Relaxed structures: HfIr3

One point defect at a time was put into HfIr3: Hf vacancy; Ir-on-Hf antisite. The perfect cell has 32 atoms. Its lattice was held, and the atoms relaxed.

A neutral Hf vacancy in HfIr3 (Pm-3m), 32-atom cell, relaxed in PBE (VASP):
{"group": "Pm-3m", "cell": {"a": 7.928}, "sites": [["Hf", "1b", 0.5, 0.5, 0.5], ["Hf", "3c", 0, 0.5, 0.5], ["Hf", "3d", 0, 0, 0.5], ["Ir", "12i", 0, 0.2429, 0.2429], ["Ir", "12j", 0.2505, 0.2505, 0.5]]}

A neutral Ir-on-Hf antisite in HfIr3 (Pm-3m), 32-atom cell, relaxed in PBE (VASP):
{"group": "Pm-3m", "cell": {"a": 7.928}, "sites": [["Hf", "1b", 0.5, 0.5, 0.5], ["Hf", "3c", 0, 0.5, 0.5], ["Hf", "3d", 0, 0, 0.5], ["Ir", "1a", 0, 0, 0], ["Ir", "12i", 0, 0.2444, 0.2444], ["Ir", "12j", 0.2498, 0.2498, 0.5]]}
